Relaxed structures: Fe

In pure Fe, a fraction x of the Fe atoms was replaced by Mn. Every composition used one cell of 4 atoms, and the atoms and the lattice relaxed.

Fe (Fm-3m), relaxed in LAK (VASP) (doubtful):
{"group": "Fm-3m", "cell": {"a": 3.462}, "sites": [["Fe", "4a", 0, 0, 0]]}

Fe (Fm-3m), relaxed in TM (VASP) (doubtful):
{"group": "Fm-3m", "cell": {"a": 3.414}, "sites": [["Fe", "4a", 0, 0, 0]]}

MnFe3 (Pm-3m), relaxed in r2SCAN (VASP) (doubtful):
{"group": "Pm-3m", "cell": {"a": 3.425}, "sites": [["Fe", "3c", 0, 0.5, 0.5], ["Mn", "1a", 0, 0, 0]]}

MnFe (P4/mmm), relaxed in r2SCAN (VASP):
{"group": "P4/mmm", "cell": {"a": 2.43, "c": 3.443}, "sites": [["Fe", "1d", 0.5, 0.5, 0.5], ["Mn", "1a", 0, 0, 0]]}

MnFe (P4/mmm), relaxed in PBEsol (Quantum ESPRESSO):
{"group": "P4/mmm", "cell": {"a": 2.423, "c": 3.437}, "sites": [["Fe", "1d", 0.5, 0.5, 0.5], ["Mn", "1a", 0, 0, 0]]}

MnFe (P4/mmm), relaxed in LDA (VASP):
{"group": "P4/mmm", "cell": {"a": 2.402, "c": 3.408}, "sites": [["Fe", "1d", 0.5, 0.5, 0.5], ["Mn", "1a", 0, 0, 0]]}

MnFe (P4/mmm), relaxed in LAK (VASP):
{"group": "P4/mmm", "cell": {"a": 2.468, "c": 3.482}, "sites": [["Fe", "1d", 0.5, 0.5, 0.5], ["Mn", "1a", 0, 0, 0]]}

MnFe (P4/mmm), relaxed in TM (VASP):
{"group": "P4/mmm", "cell": {"a": 2.438, "c": 3.455}, "sites": [["Fe", "1d", 0.5, 0.5, 0.5], ["Mn", "1a", 0, 0, 0]]}

Mn3Fe (Pm-3m), relaxed in r2SCAN (VASP):
{"group": "Pm-3m", "cell": {"a": 3.455}, "sites": [["Fe", "1b", 0.5, 0.5, 0.5], ["Mn", "3d", 0, 0, 0.5]]}

Mn (Fm-3m), relaxed in LAK (VASP):
{"group": "Fm-3m", "cell": {"a": 3.512}, "sites": [["Mn", "4a", 0, 0, 0]]}

Mn (Fm-3m), relaxed in TM (VASP):
{"group": "Fm-3m", "cell": {"a": 3.483}, "sites": [["Mn", "4a", 0, 0, 0]]}
